Relaxed structures: PuSi

Films of PuSi with (001) faces were cut to different thicknesses. Each has the bulk's composition, and bare surfaces. The in-plane lattice was held at the bulk's, and all atoms relaxed.

The (001) surface of PuSi (Pnma), 5.6 Å film, spin-polarized, relaxed in PBEsol:
8
Lattice="7.8123 0 0 0 3.8105 0 0 0 17.1823" pbc="T T F"
Pu 1.458 0.953 6.633
Si 3.612 2.858 6.628
Pu 6.438 2.858 7.628
Si 4.116 0.953 7.985
Si 0.21 0.953 9.198
Pu 2.532 2.858 9.554
Pu 5.365 0.953 10.549
Si 7.518 2.858 10.555

The (001) surface of PuSi (Pnma), 8.4 Å film, spin-polarized, relaxed in PBEsol:
12
Lattice="7.8123 0 0 0 3.8105 0 0 0 19.9933" pbc="T T F"
Si 3.752 2.858 6.528
Pu 1.547 0.953 6.718
Pu 6.523 2.858 7.692
Si 4.247 0.953 7.903
Si 0.257 0.953 9.323
Pu 2.54 2.858 9.37
Pu 5.272 0.953 10.623
Si 7.556 2.858 10.671
Si 3.565 2.858 12.09
Pu 1.289 0.953 12.301
Pu 6.266 2.858 13.276
Si 4.06 0.953 13.465

The (001) surface of PuSi (Pnma), 11.2 Å film, spin-polarized, relaxed in PBEsol:
16
Lattice="7.8123 0 0 0 3.8105 0 0 0 22.8042" pbc="T T F"
Si 3.697 2.858 6.594
Pu 1.508 0.953 6.688
Pu 6.479 2.858 7.618
Si 4.196 0.953 7.975
Si 0.17 0.953 9.247
Pu 2.494 2.858 9.441
Si 7.464 2.858 10.599
Pu 5.241 0.953 10.695
Pu 1.335 0.953 12.109
Si 3.558 2.858 12.205
Pu 6.401 2.858 13.364
Si 4.076 0.953 13.557
Si 0.29 0.953 14.829
Pu 2.573 2.858 15.187
Pu 5.414 0.953 16.116
Si 7.603 2.858 16.21
